Relaxed structures: Tl3AsS3

In Tl3AsS3, every Tl atom was replaced by Al, Sc or Au. Each began in the structure of Tl3AsS3, and the atoms and the lattice relaxed within its symmetry.

Al3AsS3 (R3m), unstable to distortion according to a learned potential, relaxed in r2SCAN (VASP):
{"group": "R3m", "cell": {"a": 7.644, "c": 8.295}, "sites": [["Al", "9b", 0.0924, 0.5462, 0.6163], ["As", "3a", 0, 0, 0.4213], ["S", "9b", 0.0176, 0.5088, 0.9016]]}

Sc3AsS3 (R3m), held on the lattice of Tl3AsS3, relaxed in r2SCAN (VASP):
{"group": "R3m", "cell": {"a": 9.698, "c": 7.121}, "sites": [["As", "3a", 0, 0, 0.5081], ["S", "9b", 0.0188, 0.5094, 0.8902], ["Sc", "9b", 0.2201, 0.4402, 0.9321]]}
